Computed properties of CuZn4O5 (R3m)

CuZn4O5 was built from MgZn4O5 (R3m; itself made from ZnO by substitution) by replacing Mg by Cu.

How was it computed?
The geometry is from PBE (VASP, 520 eV cutoff) under symmetry constraints. Values from the machine-learned potential MACE-MPA-0 follow a separate relaxation.

Computing times, on virtual CPUs of a shared server
Method | k-points | One run
PBE (VASP) | 12×12×12 | 7.9 min on 16 CPUs
MACE-MPA-0 | n/a | under 1 s on 1 CPU
One run is the wall time to compute the 10-atom cell from scratch, at fixed geometry with those k-points, plus any analysis of its bands, orbitals and charges, which differs between methods.

PBE often misses the gap of magnetic compounds like this one. The spins were started parallel, and another order may lie lower.

Where are the atoms?
The crystal is trigonal (R3m). Its primitive cell in JSON:
{"lattice_angstrom": [[1.6313, 2.8255, 0.0], [-1.6313, 2.8255, 0.0], [0.0, -1.8837, 13.3026]], "species": ["O", "O", "O", "O", "O", "Cu", "Zn", "Zn", "Zn", "Zn"], "fractional": [[0.6501, 0.6501, 0.9504], [0.2499, 0.2499, 0.7496], [0.85, 0.85, 0.5501], [0.4509, 0.4509, 0.3527], [0.0505, 0.0505, 0.1515], [0.7991, 0.7991, 0.3973], [0.0001, 0.0001, 0.0002], [0.5997, 0.5997, 0.799], [0.1992, 0.1992, 0.5977], [0.4005, 0.4005, 0.2016]]}

What does the calculation predict?
Property | PBE | MACE-MPA-0
Formation energy (eV/atom) | −1.213 | −1.351
Spin moment per atom (μB) | 0.05 | n/a
Volume per atom (Å³) | 12.26 | 12.32
Bulk modulus (GPa) | n/a | 126

It has no band gap in PBE, and the states at the Fermi level are mainly Cu d and O p.

What is known of its stability?
At 0 K, MACE-MPA-0 finds no imaginary vibration in a supercell of 40 atoms.